Relaxed structures: Pb2NiWO6

A uniaxial stress strained Pb2NiWO6 along [001]. Positive strain is tensile. The atoms and the rest of the lattice relaxed, so that the only stress is the imposed one.

Pb2NiWO6 (Fm-3m), -2% uniaxial strain along [001], spin-polarized, relaxed in r2SCAN (VASP):
{"group": "I4/mmm", "cell": {"a": 5.658, "c": 7.788}, "sites": [["Ni", "2b", 0, 0, 0.5], ["O", "4e", 0, 0, 0.2447], ["O", "8h", 0.2417, 0.2417, 0], ["Pb", "4d", 0, 0.5, 0.25], ["W", "2a", 0, 0, 0]]}

Pb2NiWO6 (Fm-3m), -2% uniaxial strain along [001], spin-polarized, relaxed in PBEsol (VASP):
{"group": "I4/mmm", "cell": {"a": 5.623, "c": 7.737}, "sites": [["Ni", "2b", 0, 0, 0.5], ["O", "4e", 0, 0, 0.2462], ["O", "8h", 0.2432, 0.2432, 0], ["Pb", "4d", 0, 0.5, 0.25], ["W", "2a", 0, 0, 0]]}

Pb2NiWO6 (Fm-3m), -1% uniaxial strain along [001], spin-polarized, relaxed in r2SCAN (VASP):
{"group": "I4/mmm", "cell": {"a": 5.638, "c": 7.868}, "sites": [["Ni", "2b", 0, 0, 0.5], ["O", "4e", 0, 0, 0.2436], ["O", "8h", 0.242, 0.242, 0], ["Pb", "4d", 0, 0.5, 0.25], ["W", "2a", 0, 0, 0]]}

Pb2NiWO6 (Fm-3m), -1% uniaxial strain along [001], spin-polarized, relaxed in PBEsol (VASP):
{"group": "I4/mmm", "cell": {"a": 5.602, "c": 7.816}, "sites": [["Ni", "2b", 0, 0, 0.5], ["O", "4e", 0, 0, 0.2451], ["O", "8h", 0.2436, 0.2436, 0], ["Pb", "4d", 0, 0.5, 0.25], ["W", "2a", 0, 0, 0]]}

Pb2NiWO6 (Fm-3m), +1% uniaxial strain along [001], spin-polarized, relaxed in r2SCAN (VASP):
{"group": "I4/mmm", "cell": {"a": 5.601, "c": 8.026}, "sites": [["Ni", "2b", 0, 0, 0.5], ["O", "4e", 0, 0, 0.2412], ["O", "8h", 0.2428, 0.2428, 0], ["Pb", "4d", 0, 0.5, 0.25], ["W", "2a", 0, 0, 0]]}

Pb2NiWO6 (Fm-3m), +1% uniaxial strain along [001], spin-polarized, relaxed in PBEsol (VASP):
{"group": "I4/mmm", "cell": {"a": 5.564, "c": 7.974}, "sites": [["Ni", "2b", 0, 0, 0.5], ["O", "4e", 0, 0, 0.2429], ["O", "8h", 0.2443, 0.2443, 0], ["Pb", "4d", 0, 0.5, 0.25], ["W", "2a", 0, 0, 0]]}

Pb2NiWO6 (Fm-3m), +2% uniaxial strain along [001], spin-polarized, relaxed in r2SCAN (VASP):
{"group": "I4/mmm", "cell": {"a": 5.583, "c": 8.106}, "sites": [["Ni", "2b", 0, 0, 0.5], ["O", "4e", 0, 0, 0.24], ["O", "8h", 0.2432, 0.2432, 0], ["Pb", "4d", 0, 0.5, 0.25], ["W", "2a", 0, 0, 0]]}

Pb2NiWO6 (Fm-3m), +2% uniaxial strain along [001], spin-polarized, relaxed in PBEsol (VASP):
{"group": "I4/mmm", "cell": {"a": 5.548, "c": 8.053}, "sites": [["Ni", "2b", 0, 0, 0.5], ["O", "4e", 0, 0, 0.2417], ["O", "8h", 0.2446, 0.2446, 0], ["Pb", "4d", 0, 0.5, 0.25], ["W", "2a", 0, 0, 0]]}

Pb2NiWO6 (Fm-3m), +2% uniaxial strain along [001], other dimensions held, spin-polarized, relaxed in r2SCAN (VASP):
{"group": "I4/mmm", "cell": {"a": 5.619, "c": 8.106}, "sites": [["Ni", "2b", 0, 0, 0.5], ["O", "4e", 0, 0, 0.2399], ["O", "8h", 0.2424, 0.2424, 0], ["Pb", "4d", 0, 0.5, 0.25], ["W", "2a", 0, 0, 0]]}

Pb2NiWO6 (Fm-3m), +2% uniaxial strain along [001], other dimensions held, spin-polarized, relaxed in PBEsol (VASP):
{"group": "I4/mmm", "cell": {"a": 5.583, "c": 8.053}, "sites": [["Ni", "2b", 0, 0, 0.5], ["O", "4e", 0, 0, 0.2416], ["O", "8h", 0.2439, 0.2439, 0], ["Pb", "4d", 0, 0.5, 0.25], ["W", "2a", 0, 0, 0]]}
